Relaxed structures: Ti4Pt4Ge3Si

In Ti4Pt4Ge3Si, every Ge atom was replaced by Sn or Pb. Each began in the structure of Ti4Pt4Ge3Si, and the atoms and the lattice relaxed within its symmetry.

Ti4Pt4Ge3Si (Pmm2), relaxed in PBEsol:
{"group": "Pmm2", "cell": {"a": 4.17, "b": 8.345, "c": 5.901}, "sites": [["Ge", "1d", 0.5, 0.5, 0.9998], ["Ge", "2g", 0, 0.2487, 0.5], ["Pt", "1a", 0, 0, 0.7594], ["Pt", "1b", 0, 0.5, 0.7475], ["Pt", "2h", 0.5, 0.2452, 0.2463], ["Si", "1c", 0.5, 0, 0.0006], ["Ti", "1c", 0.5, 0, 0.5027], ["Ti", "1d", 0.5, 0.5, 0.4973], ["Ti", "2g", 0, 0.2496, 0]]}

Ti4Pt4Sn3Si (Pmm2), relaxed in PBEsol:
{"group": "Pmm2", "cell": {"a": 4.288, "b": 8.605, "c": 6.087}, "sites": [["Pt", "1a", 0, 0, 0.7711], ["Pt", "1b", 0, 0.5, 0.7459], ["Pt", "2h", 0.5, 0.2361, 0.239], ["Si", "1c", 0.5, 0, 0], ["Sn", "1d", 0.5, 0.5, 0.0031], ["Sn", "2g", 0, 0.2468, 0.4996], ["Ti", "1c", 0.5, 0, 0.5063], ["Ti", "1d", 0.5, 0.5, 0.4965], ["Ti", "2g", 0, 0.2441, 0.9999]]}

Ti4Pt4Pb3Si (Pmm2), relaxed in PBEsol:
{"group": "Pmm2", "cell": {"a": 4.321, "b": 8.75, "c": 6.167}, "sites": [["Pb", "1d", 0.5, 0.5, 0.0112], ["Pb", "2g", 0, 0.2457, 0.4996], ["Pt", "1a", 0, 0, 0.7785], ["Pt", "1b", 0, 0.5, 0.7455], ["Pt", "2h", 0.5, 0.2281, 0.2322], ["Si", "1c", 0.5, 0, 0.9966], ["Ti", "1c", 0.5, 0, 0.5053], ["Ti", "1d", 0.5, 0.5, 0.5012], ["Ti", "2g", 0, 0.2416, 0.999]]}

Ti4Pt4Sn3Si (Pmm2), held on the lattice of Ti4Pt4Ge3Si, relaxed in r2SCAN:
{"group": "Pmm2", "cell": {"a": 4.189, "b": 8.384, "c": 5.928}, "sites": [["Pt", "1a", 0, 0, 0.7714], ["Pt", "1b", 0, 0.5, 0.746], ["Pt", "2h", 0.5, 0.2365, 0.2393], ["Si", "1c", 0.5, 0, 0.9994], ["Sn", "1d", 0.5, 0.5, 0.0027], ["Sn", "2g", 0, 0.2465, 0.4993], ["Ti", "1c", 0.5, 0, 0.508], ["Ti", "1d", 0.5, 0.5, 0.4951], ["Ti", "2g", 0, 0.2453, 0]]}

Ti4Pt4Sn3Si (Pmm2), held on the lattice of Ti4Pt4Ge3Si, relaxed in PBEsol:
{"group": "Pmm2", "cell": {"a": 4.17, "b": 8.345, "c": 5.901}, "sites": [["Pt", "1a", 0, 0, 0.772], ["Pt", "1b", 0, 0.5, 0.746], ["Pt", "2h", 0.5, 0.2363, 0.2391], ["Si", "1c", 0.5, 0, 0.9986], ["Sn", "1d", 0.5, 0.5, 0.0032], ["Sn", "2g", 0, 0.2463, 0.4993], ["Ti", "1c", 0.5, 0, 0.5083], ["Ti", "1d", 0.5, 0.5, 0.495], ["Ti", "2g", 0, 0.2458, 0.0001]]}
